Relaxed structures: Ba3Al2Sn2

Biaxial strain was applied to Ba3Al2Sn2 in the (001) plane. Positive strain is tensile. The atoms and the rest of the lattice relaxed, so that the only stress is the imposed one.

Ba3Al2Sn2 (Immm), +0.8% biaxial strain in the (001) plane, relaxed in r2SCAN (VASP):
{"group": "Immm", "cell": {"a": 4.649, "b": 5.321, "c": 20.611}, "sites": [["Al", "4j", 0, 0.5, 0.0617], ["Ba", "2b", 0, 0.5, 0.5], ["Ba", "4i", 0, 0, 0.1818], ["Sn", "4i", 0, 0, 0.3643]]}

Ba3Al2Sn2 (Immm), +0.8% biaxial strain in the (001) plane, relaxed in PBEsol (GPAW):
{"group": "Immm", "cell": {"a": 4.605, "b": 5.2, "c": 20.468}, "sites": [["Al", "4j", 0, 0.5, 0.0622], ["Ba", "2b", 0, 0.5, 0.5], ["Ba", "4i", 0, 0, 0.1827], ["Sn", "4i", 0, 0, 0.3637]]}

Ba3Al2Sn2 (Immm), +1.6% biaxial strain in the (001) plane, relaxed in r2SCAN (VASP):
{"group": "Immm", "cell": {"a": 4.685, "b": 5.364, "c": 20.519}, "sites": [["Al", "4j", 0, 0.5, 0.0619], ["Ba", "2b", 0, 0.5, 0.5], ["Ba", "4i", 0, 0, 0.1815], ["Sn", "4i", 0, 0, 0.3641]]}

Ba3Al2Sn2 (Immm), +1.6% biaxial strain in the (001) plane, relaxed in PBEsol (GPAW):
{"group": "Immm", "cell": {"a": 4.642, "b": 5.241, "c": 20.374}, "sites": [["Al", "4j", 0, 0.5, 0.0624], ["Ba", "2b", 0, 0.5, 0.5], ["Ba", "4i", 0, 0, 0.1824], ["Sn", "4i", 0, 0, 0.3635]]}

Ba3Al2Sn2 (Immm), +2.4% biaxial strain in the (001) plane, relaxed in r2SCAN (VASP):
{"group": "Immm", "cell": {"a": 4.722, "b": 5.406, "c": 20.428}, "sites": [["Al", "4j", 0, 0.5, 0.0621], ["Ba", "2b", 0, 0.5, 0.5], ["Ba", "4i", 0, 0, 0.1812], ["Sn", "4i", 0, 0, 0.364]]}

Ba3Al2Sn2 (Immm), +2.4% biaxial strain in the (001) plane, relaxed in PBEsol (GPAW):
{"group": "Immm", "cell": {"a": 4.679, "b": 5.283, "c": 20.28}, "sites": [["Al", "4j", 0, 0.5, 0.0626], ["Ba", "2b", 0, 0.5, 0.5], ["Ba", "4i", 0, 0, 0.1821], ["Sn", "4i", 0, 0, 0.3634]]}

Ba3Al2Sn2 (Immm), +2.4% biaxial strain in the (001) plane, other dimensions held, relaxed in r2SCAN (VASP):
{"group": "Immm", "cell": {"a": 4.722, "b": 5.406, "c": 20.706}, "sites": [["Al", "4j", 0, 0.5, 0.0617], ["Ba", "2b", 0, 0.5, 0.5], ["Ba", "4i", 0, 0, 0.1809], ["Sn", "4i", 0, 0, 0.3646]]}

Ba3Al2Sn2 (Immm), +2.4% biaxial strain in the (001) plane, other dimensions held, relaxed in PBEsol (GPAW):
{"group": "Immm", "cell": {"a": 4.679, "b": 5.283, "c": 20.563}, "sites": [["Al", "4j", 0, 0.5, 0.0622], ["Ba", "2b", 0, 0.5, 0.5], ["Ba", "4i", 0, 0, 0.1817], ["Sn", "4i", 0, 0, 0.364]]}
